Relaxed structures: NbAl

The amount of Zn in NbAl was varied, by putting it in place of one Al atom (site 2 of 2) in cells of 36, 24 and 12 atoms. In each cell the atoms and the lattice relaxed.

NbAl (Cmmm), relaxed in SCAN (VASP):
{"group": "Cmmm", "cell": {"a": 3.99, "b": 12.926, "c": 3.861}, "sites": [["Al", "2c", 0, 0.5, 0.5], ["Al", "4i", 0, 0.335, 0], ["Nb", "2a", 0, 0, 0], ["Nb", "4j", 0, 0.167, 0.5]]}

Zn substituting for Al (site 2 of 2) in NbAl (Cmmm), 5.56% Zn, relaxed in PBEsol (VASP):
36
Lattice="1.2034 7.6571 3.811 -4.323 0.0005 7.6505 7.9326 0.0005 3.7805" pbc="T T T"
Al 0.597 1.916 1.904
Al -1.414 0.004 2.544
Nb 3.249 1.911 3.154
Nb 1.204 0.001 3.797
Nb 1.202 3.823 3.811
Nb 5.879 1.914 4.424
Nb -0.845 1.913 4.462
Al 3.818 0.001 5.08
Al 3.82 3.824 5.078
Al 3.824 7.656 5.066
Al 1.79 1.902 5.721
Al 1.802 5.742 5.715
Zn -0.187 0.001 6.344
Al 6.517 3.829 6.323
Al -0.211 3.825 6.356
Nb -2.272 1.918 7.004
Nb 4.456 1.912 6.983
Nb 4.451 5.746 6.966
Nb -4.321 0.001 7.65
Nb 2.406 3.829 7.621
Nb 7.085 5.744 8.243
Nb 0.36 1.91 8.267
Nb 0.36 5.748 8.267
Al 5.034 0.002 8.898
Al -1.699 3.829 8.917
Al 5.024 3.835 8.891
Al 3.006 1.916 9.529
Al 2.993 5.756 9.53
Al 0.99 3.834 10.16
Nb -1.07 5.74 10.813
Nb 5.661 5.747 10.794
Nb 3.608 3.835 11.432
Nb 3.618 7.657 11.442
Nb 1.559 5.745 12.075
Al 4.208 5.743 13.34
Al 2.195 7.654 13.971

Zn substituting for Al (site 2 of 2) in NbAl (Cmmm), 8.33% Zn, relaxed in PBEsol (VASP):
24
Lattice="-6.7289 -3.8266 0.032 -5.5271 3.8266 3.8381 -2.4039 0.0004 -7.6128" pbc="T T T"
Al -8.549 -1.897 -5.672
Al -3.826 0.006 -5.07
Nb -5.888 -1.918 -4.422
Nb -5.885 1.918 -4.423
Nb -7.915 0.003 -3.755
Nb -1.21 0 -3.804
Nb -9.976 -1.905 -3.128
Nb -9.976 1.911 -3.128
Al -12.043 0 -2.481
Al -5.297 0 -2.513
Al -7.335 -1.922 -1.87
Al -7.335 1.922 -1.87
Al -2.625 -0.006 -1.265
Al -9.348 0 -1.234
Nb -4.682 -1.917 -0.612
Nb -4.685 1.918 -0.611
Nb -6.727 -0.003 0.007
Nb -0.002 0 0.001
Nb -8.775 -1.91 0.677
Nb -8.774 1.906 0.677
Al -10.838 0 1.335
Al -4.109 0 1.298
Al -6.146 1.897 1.94
Zn -8.112 0 2.561

Zn substituting for Al (site 2 of 2) in NbAl (Cmmm), 16.7% Zn, relaxed in PBEsol (VASP):
12
Lattice="-1.1932 3.8303 -3.7982 -1.1932 -3.8303 -3.7982 -5.5123 0 3.838" pbc="T T T"
Al -1.816 -1.849 -5.689
Al -1.816 1.849 -5.689
Zn -3.773 0 -5.089
Nb -3.23 -1.9 -3.161
Nb -3.23 1.9 -3.161
Al -5.294 0 -2.494
Al -2.628 0 -1.251
Nb -4.669 -1.915 -0.597
Nb -4.669 1.915 -0.597
Nb -6.681 0 0.108
Al -4.056 0 1.301
Nb -5.529 0 3.768

Zn substituting for Al (site 2 of 2) in NbAl (Cmmm), 16.7% Zn, relaxed in SCAN (VASP):
12
Lattice="-1.1935 3.8603 -3.799 -1.1935 -3.8603 -3.799 -5.5253 0 3.8424" pbc="T T T"
Al -1.824 -1.842 -5.688
Al -1.824 1.842 -5.688
Zn -3.778 0 -5.088
Nb -3.232 -1.915 -3.162
Nb -3.232 1.915 -3.162
Al -5.294 0 -2.501
Al -2.646 0 -1.246
Nb -4.684 -1.926 -0.593
Nb -4.684 1.926 -0.593
Nb -6.689 0 0.129
Al -4.041 0 1.303
Nb -5.548 0 3.754
